Crystal record: La2Rh2Ga (Cmce)

The starting structure is a calculated one from the Open Quantum Materials Database.

The geometry is from r2SCAN (VASP, 450 eV cutoff) under symmetry constraints. Values from PBEsol (VASP) and the machine-learned potential SevenNet-l3i5 follow a separate relaxation.

Computing times, on virtual CPUs of a shared AMD EPYC server
Method | k-points | One run
r2SCAN (VASP) | 6×6×4 | not given
r2SCAN (GPAW) | 6×6×4 | 38 min on 8 CPUs
PBEsol (VASP) | 6×6×4 | not given
SevenNet-l3i5 | n/a | under 1 s on 1 CPU
One run is the wall time to compute the 10-atom cell from scratch, at fixed geometry with those k-points, plus any analysis of its bands, orbitals and charges, which differs between methods.

The density of states is a broadened average over interpolated bands, and can be 20% or more from the value at the Fermi level itself.

The crystal is orthorhombic (Cmce). Its primitive cell in extended XYZ format, in Å:
10
Lattice="2.9906 -5.1006 0 2.9906 5.1006 0 0 0 7.2211" pbc="T T T"
Ga 2.991 0 3.611
Ga 0 0 0
Rh 1.495 -1.011 5.416
Rh 4.486 1.011 1.805
Rh 1.495 1.011 1.805
Rh 4.486 -1.011 5.416
La 2.991 1.638 6.567
La 2.991 -1.638 0.654
La 2.991 3.462 2.956
La 2.991 -3.462 4.265

At 0 K, SevenNet-l3i5 finds no imaginary vibration in a supercell of 80 atoms.

Property | r2SCAN | PBEsol | SevenNet-l3i5
Formation energy (eV/atom) | −0.851 | −0.762 | −0.845
Volume per atom (Å³) | 22.03 | 21.19 | 22.25
Bulk modulus (GPa) | n/a | n/a | 87
Density of states within 0.4 eV of E_F (states/eV per atom) | 0.74 | 0.77 | n/a

It has no band gap in r2SCAN, and the states at the Fermi level are mainly Rh d and La d.

The measured lattice constant a is 5.9251 Å at 295 K (Nesterenko et al., 2020), while r2SCAN gives 5.981 Å. The measured lattice constant c is 7.5019 Å at 295 K (Nesterenko et al., 2020), while r2SCAN gives 7.221 Å. The measured lattice constant b is 9.8402 Å at 295 K (Nesterenko et al., 2020), while r2SCAN gives 10.201 Å. The measured volume per atom is 21.87 Å³ at 295 K (Nesterenko et al., 2020), while r2SCAN gives 22.03 Å³.